Cubic AgNi2In from first principles

AgNi2In was built from AgCu2Sn (F-43m; itself made from Cu3Sn by substitution) by replacing Cu by Au, then replacing Sn by In, then replacing Au by Ni.

We optimised the atoms and lattice with plane-wave PBEsol in VASP, keeping the symmetry. For comparison we relaxed it with the machine-learned potential SevenNet-l3i5.

Computing times, on virtual CPUs of a shared server
Method | k-points | One run
PBEsol (VASP) | 10×10×10 | 30 s on 1 CPU
MS2 (VASP) | 10×10×10 | 5.3 min on 1 CPU
SevenNet-l3i5 | n/a | under 1 s on 1 CPU
One run is the wall time to compute the 4-atom cell from scratch, at fixed geometry with those k-points, plus any analysis of its bands, orbitals and charges, which differs between methods.

A machine-learned potential finds that this structure, once disturbed, distorts and gains at least 56 meV per atom. The density of states is a broadened average over interpolated bands, and can be 20% or more from the value at the Fermi level itself. The orbitals' densities at the program's own Fermi level add up to more than the PBEsol density of states. Two such values in three are over 10% too low, and some by half. The properties listed below are for a state with no moment on Ni. The Fermi velocity is from interpolated bands, which at times puts it 10 to 20% too low.

Formation energy (eV/atom): PBEsol gives 0.080, SevenNet-l3i5 gives 0.126
Volume per atom (Å³): PBEsol gives 14.26, SevenNet-l3i5 gives 15.04
Density of states at E_F (states/eV per atom): PBEsol gives 0.60
Highest phonon at Γ (cm⁻¹): PBEsol gives 203, SevenNet-l3i5 gives 179
Mean Fermi velocity (10⁵ m/s): PBEsol gives 5.7

It has no band gap in PBEsol, and the states at the Fermi level are mainly Ni d.

At 0 K, PBEsol finds no imaginary vibration at the zone centre, though SevenNet-l3i5 finds it unstable against strain. In PBEsol it is unstable against its elements.

The crystal is cubic (F-43m). Its primitive cell in POSCAR format:
AgNi2In
1.0
0 3.0552 3.0552
3.0552 0 3.0552
3.0552 3.0552 0
Ni Ag In
2 1 1
Direct
0.5 0.5 0.5
0.25 0.25 0.25
0.75 0.75 0.75
0 0 0